Relaxed structures: CuS2

In CuS2, every S atom was replaced by Se or Te. Each began in the structure of CuS2, and the atoms and the lattice relaxed within its symmetry.

CuS2 (Pnnm), relaxed in r2SCAN (our DFT code):
{"group": "Pnnm", "cell": {"a": 4.708, "b": 5.817, "c": 3.585}, "sites": [["Cu", "2a", 0, 0, 0], ["S", "4g", 0.172, 0.3954, 0]]}

CuS2 (Pnnm), relaxed in AM05 (VASP):
{"group": "Pnnm", "cell": {"a": 4.654, "b": 5.749, "c": 3.553}, "sites": [["Cu", "2a", 0, 0, 0], ["S", "4g", 0.174, 0.3945, 0]]}

CuS2 (Pnnm), relaxed in r2SCAN+D3(BJ) (our DFT code):
{"group": "Pnnm", "cell": {"a": 4.686, "b": 5.778, "c": 3.553}, "sites": [["Cu", "2a", 0, 0, 0], ["S", "4g", 0.1721, 0.3946, 0]]}

CuS2 (Pnnm), relaxed in MS0 (VASP):
{"group": "Pnnm", "cell": {"a": 4.697, "b": 5.818, "c": 3.614}, "sites": [["Cu", "2a", 0, 0, 0], ["S", "4g", 0.1721, 0.3963, 0]]}

CuS2 (Pnnm), relaxed in HSE06 (our DFT code):
{"group": "Pnnm", "cell": {"a": 4.698, "b": 5.871, "c": 3.602}, "sites": [["Cu", "2a", 0, 0, 0], ["S", "4g", 0.1701, 0.3971, 0]]}

CuS2 (Pnnm), relaxed in HISS (our DFT code):
{"group": "Pnnm", "cell": {"a": 4.681, "b": 5.899, "c": 3.577}, "sites": [["Cu", "2a", 0, 0, 0], ["S", "4g", 0.1686, 0.3983, 0]]}

CuSe2 (Pnnm), relaxed in r2SCAN (our DFT code):
{"group": "Pnnm", "cell": {"a": 5.031, "b": 6.196, "c": 3.765}, "sites": [["Cu", "2a", 0, 0, 0], ["Se", "4g", 0.1855, 0.3862, 0]]}

CuTe2 (Pnnm), relaxed in r2SCAN (our DFT code):
{"group": "Pnnm", "cell": {"a": 5.543, "b": 6.72, "c": 4.038}, "sites": [["Cu", "2a", 0, 0, 0], ["Te", "4g", 0.1972, 0.3747, 0]]}

CuTe2 (Pnnm), relaxed in PBEsol (our DFT code):
{"group": "Pnnm", "cell": {"a": 5.456, "b": 6.621, "c": 3.953}, "sites": [["Cu", "2a", 0, 0, 0], ["Te", "4g", 0.2022, 0.3701, 0]]}

CuTe2 (Pnnm), relaxed in AM05 (VASP):
{"group": "Pnnm", "cell": {"a": 5.46, "b": 6.625, "c": 3.963}, "sites": [["Cu", "2a", 0, 0, 0], ["Te", "4g", 0.2019, 0.3707, 0]]}

CuTe2 (Pnnm), relaxed in r2SCAN+D3(BJ) (our DFT code):
{"group": "Pnnm", "cell": {"a": 5.51, "b": 6.666, "c": 3.994}, "sites": [["Cu", "2a", 0, 0, 0], ["Te", "4g", 0.1977, 0.3735, 0]]}

CuTe2 (Pnnm), relaxed in MS0 (VASP):
{"group": "Pnnm", "cell": {"a": 5.401, "b": 6.645, "c": 3.964}, "sites": [["Cu", "2a", 0, 0, 0], ["Te", "4g", 0.2043, 0.3697, 0]]}

CuTe2 (Pnnm), relaxed in HSE06 (our DFT code):
{"group": "Pnnm", "cell": {"a": 5.478, "b": 6.85, "c": 4.013}, "sites": [["Cu", "2a", 0, 0, 0], ["Te", "4g", 0.1956, 0.3788, 0]]}

CuTe2 (Pnnm), relaxed in HISS (our DFT code):
{"group": "Pnnm", "cell": {"a": 5.461, "b": 6.907, "c": 4.002}, "sites": [["Cu", "2a", 0, 0, 0], ["Te", "4g", 0.1942, 0.3811, 0]]}
